Ti2TaRe3 (P3m1)

This crystal was built from Ti2TaW3 (P3m1; itself made from W by substitution) by replacing W by Re.

Method
The geometry is from r2SCAN (our DFT code, 500 eV cutoff) under symmetry constraints. Values from PBEsol (our DFT code) follow a separate relaxation.

Computing times, on virtual CPUs of a shared AMD EPYC server
Method | k-points | One run
r2SCAN (our DFT code) | 10×10×7 | 55 s on 1 CPU
PBEsol (our DFT code) | 10×10×7 | 35 s on 1 CPU
r2SCAN+D3(BJ)+SOC (our DFT code) | 10×10×7 | 85 s on 2 CPUs
TASK (VASP) | 10×10×7 | not given
M06-SX (VASP) | 8×8×6 | not given
HSE06 (our DFT code) | 8×8×6 | 73 s on 4 CPUs
One run is the wall time to compute the 6-atom cell from scratch, at fixed geometry with those k-points, plus any analysis of its bands, orbitals and charges, which differs between methods. M06-SX (VASP) takes its exact exchange from every second k-point along each axis.

The plasma energy is the unscreened one, from the bands' slopes on the Fermi surface, which was sampled on a fine grid of its own, and not on the k-mesh. It is not the plasmon's energy, which is shifted by transitions between bands. Among metals that have been measured, Drude fits to optical data mostly come within 10% of such values for simple and noble metals. They are up to about 40% lower for transition metals and their compounds, and lower still for strongly correlated ones. The mean over directions is a root mean square. Spin-orbit coupling can matter with Re and Ta: in tests on metals with 5d elements, it lowered the plasma energy by 5% typically and 17% at most. The resistivity is only the part that phonons cause in a perfect, ordered crystal, by the Boltzmann equation with harmonic phonons and no thermal expansion. In tests, half of 74 compounds measured 1.1 to 2 times r2SCAN's value, or 1.2 to 2.1 times PBEsol's, in part from their defects. A quarter measured more, carbides often several times as much, and a few about a third less than was computed. Spin-orbit coupling is left out, and can matter with Re or Ta: in tests with Ta, W, Re, Ir and Pt, leaving it out put the resistivity 4 to 36% low. The mean over directions is the inverse of the mean conductivity, and is near a polycrystal's value.

Structure
data_Ti2TaRe3
_symmetry_space_group_name_H-M 'P3m1'
_symmetry_Int_Tables_number 156
_cell_length_a 4.392
_cell_length_b 4.392
_cell_length_c 5.536
_cell_angle_alpha 90
_cell_angle_beta 90
_cell_angle_gamma 120
loop_
_atom_site_label
_atom_site_fract_x
_atom_site_fract_y
_atom_site_fract_z
Ti1 0.3333 0.6667 0.1589
Ti2 0.3333 0.6667 0.6679
Ta1 0.6667 0.3333 0.3392
Re1 0 0 0.9944
Re2 0 0 0.4996
Re3 0.6667 0.3333 0.84

Properties
Property | Method and value
Formation energy (eV/atom) | r2SCAN gives −0.375, PBEsol gives −0.330
Volume per atom (Å³) | r2SCAN gives 15.41, PBEsol gives 15.15
Resistivity from phonons at 300 K (mean over directions), in μΩ cm | r2SCAN gives 15.6, PBEsol gives 12.1
Drude plasma energy (mean over directions), in eV | r2SCAN gives 4.57, PBEsol gives 4.89

It has no band gap in r2SCAN, and the states at the Fermi level are mainly Ti d and Re d. It has none in M06-SX or HSE06 either.

Stability
At 0 K, r2SCAN finds no imaginary vibration in a supercell of 108 atoms.